Relaxed structures: ScNbO4

In ScNbO4, one Nb atom in 4 was replaced by Li or Zn. All runs used one cell of 24 atoms, in which the atoms and the lattice relaxed.

Li substituting for Nb in ScNbO4 (P2/c), 1 in 4, spin-polarized, relaxed in HSE06 (VASP):
24
Lattice="-4.7097 0.1304 -5.1494 4.8919 0.0081 -5.1753 4.8767 -5.8392 0.0657" pbc="T T T"
Sc 0.153 -0.731 -9.091
Nb 2.743 -3.831 -8.992
O 3.905 -5.025 -8.116
O 3.553 -2.16 -8.089
O 1.632 -3.477 -7.25
O 1.19 -0.609 -7.191
Nb 2.413 -1.803 -6.423
Sc 5.039 -4.687 -6.349
O 3.795 -0.672 -5.741
O -1.004 -0.543 -5.689
O 3.64 -3.422 -5.403
O -1.15 -3.491 -5.33
O 1.443 -2.189 -4.824
O 1.305 -5.037 -4.692
O 6.085 -5.061 -4.565
O 6.241 -2.31 -4.623
Sc 0.031 -0.992 -3.898
Nb 2.496 -3.92 -3.72
O 3.718 -2.414 -3.33
O 3.713 -5.158 -3.042
O 1.46 -3.528 -2.234
O 1.078 -0.638 -2.114
Sc 4.87 -4.766 -1.265
Li 2.291 -1.982 -1.208

Li substituting for Nb in ScNbO4 (P2/c), 1 in 4, spin-polarized, relaxed in PBEsol (VASP):
24
Lattice="-4.6704 0.0943 -5.1577 4.8714 0.0045 -5.2023 4.8267 -5.8181 0.0341" pbc="T T T"
O 1.639 -2.177 -9.665
Nb 2.724 -3.835 -9.152
Sc 0.21 -0.8 -9.099
O 3.885 -5.028 -8.22
O 3.536 -2.162 -8.174
O 1.656 -3.523 -7.276
O 1.166 -0.643 -7.19
Sc 4.919 -4.726 -6.432
Nb 2.398 -1.868 -6.432
O 3.853 -0.754 -5.801
O -0.971 -0.557 -5.71
O -1.136 -3.552 -5.458
O 3.519 -3.476 -5.532
O 1.426 -2.176 -4.825
O 1.286 -5.019 -4.694
O 6.016 -5.054 -4.647
Sc 0.033 -0.934 -3.917
Nb 2.467 -3.86 -3.697
O 3.652 -2.364 -3.324
O 3.688 -5.135 -3.054
O 1.389 -3.521 -2.222
O 1.045 -0.663 -2.119
Sc 4.884 -4.821 -1.301
Li 2.31 -1.923 -1.2

Li substituting for Nb in ScNbO4 (P2/c), 1 in 4, spin-polarized, relaxed in r2SCAN (VASP):
24
Lattice="-4.7124 0.1226 -5.1624 4.8981 0.0073 -5.1916 4.877 -5.835 0.0594" pbc="T T T"
Nb 2.744 -3.832 -9.051
Sc 0.163 -0.756 -9.114
O 3.909 -5.031 -8.158
O 3.565 -2.162 -8.117
O 1.642 -3.49 -7.273
O 1.187 -0.606 -7.216
Sc 5.019 -4.697 -6.382
Nb 2.418 -1.807 -6.443
O 3.81 -0.672 -5.756
O -1.021 -0.54 -5.698
O -1.144 -3.479 -5.375
O 3.635 -3.426 -5.441
O 1.445 -2.193 -4.833
O 1.315 -5.041 -4.706
O 6.086 -5.073 -4.6
O 6.241 -2.322 -4.63
Sc 0.032 -0.987 -3.912
Nb 2.495 -3.908 -3.715
O 3.713 -2.398 -3.295
O 3.72 -5.161 -3.045
O 1.439 -3.517 -2.232
O 1.085 -0.64 -2.126
Sc 4.888 -4.775 -1.276
Li 2.298 -1.982 -1.21

Zn substituting for Nb in ScNbO4 (P2/c), 1 in 4, spin-polarized, relaxed in HSE06 (VASP):
24
Lattice="-4.7295 0 -5.1246 4.87 0 -5.1095 4.7998 -5.7105 0.0075" pbc="T T T"
Nb 2.509 -3.875 -8.958
Sc 0.123 -0.979 -8.955
O 3.765 -5.022 -8.133
O 3.559 -2.235 -7.967
O 1.462 -3.452 -7.338
O 1.192 -0.663 -7.142
Sc 4.908 -4.615 -6.398
Nb 2.488 -1.805 -6.393
O 3.783 -0.663 -5.643
O -1.029 -0.635 -5.622
O -1.244 -3.463 -5.371
O 3.514 -3.452 -5.447
O 1.416 -2.235 -4.819
O 1.21 -5.022 -4.652
O 6.195 -2.286 -4.716
O 6.011 -5.072 -4.591
Nb 2.466 -3.875 -3.827
Sc 0.053 -1.077 -3.838
O 3.694 -5.072 -3.07
O 3.51 -2.286 -2.945
O 1.349 -3.463 -2.304
O 1.135 -0.635 -2.054
Sc 4.797 -4.615 -1.263
Zn 2.417 -2.029 -1.275

Zn substituting for Nb in ScNbO4 (P2/c), 1 in 4, spin-polarized, relaxed in PBEsol (VASP):
24
Lattice="-4.7353 0 -5.0784 4.9308 0 -5.1142 4.833 -5.601 -0.0179" pbc="T T T"
Nb 2.573 -3.82 -8.96
Sc 0.171 -1.022 -8.919
O 3.856 -4.955 -8.136
O 3.628 -2.23 -7.923
O 1.488 -3.374 -7.353
O 1.259 -0.614 -7.162
Sc 4.938 -4.569 -6.387
Nb 2.539 -1.756 -6.379
O 3.818 -0.614 -5.597
O -1.029 -0.574 -5.52
O 3.589 -3.374 -5.405
O -1.203 -3.352 -5.348
O 1.449 -2.23 -4.836
O 6.074 -5.008 -4.651
O 6.285 -2.235 -4.746
O 1.221 -4.955 -4.623
Nb 2.505 -3.82 -3.799
Sc 0.073 -1.103 -3.822
O 3.739 -5.008 -3.029
O 3.527 -2.235 -2.935
O 1.35 -3.352 -2.297
O 1.176 -0.574 -2.124
Sc 4.875 -4.569 -1.294
Zn 2.441 -1.869 -1.283

Zn substituting for Nb in ScNbO4 (P2/c), 1 in 4, spin-polarized, relaxed in r2SCAN (VASP):
24
Lattice="-4.7484 0 -5.1293 4.8872 0 -5.1121 4.8178 -5.6982 0.0086" pbc="T T T"
Nb 2.516 -3.874 -8.983
Sc 0.121 -1.005 -8.961
O 3.776 -5.026 -8.142
O 3.579 -2.244 -7.963
O 1.455 -3.438 -7.356
O 1.193 -0.649 -7.158
Sc 4.91 -4.612 -6.404
Nb 2.496 -1.793 -6.397
O -1.05 -0.62 -5.607
O 3.798 -0.649 -5.635
O -1.237 -3.439 -5.384
O 3.536 -3.438 -5.437
O 1.413 -2.244 -4.83
O 1.215 -5.026 -4.652
O 6.228 -2.273 -4.735
O 6.03 -5.078 -4.611
Nb 2.476 -3.874 -3.81
Sc 0.052 -1.088 -3.841
O 3.71 -5.078 -3.053
O 3.512 -2.273 -2.929
O 1.341 -3.439 -2.297
O 1.154 -0.62 -2.074
Sc 4.83 -4.612 -1.26
Zn 2.426 -1.989 -1.276
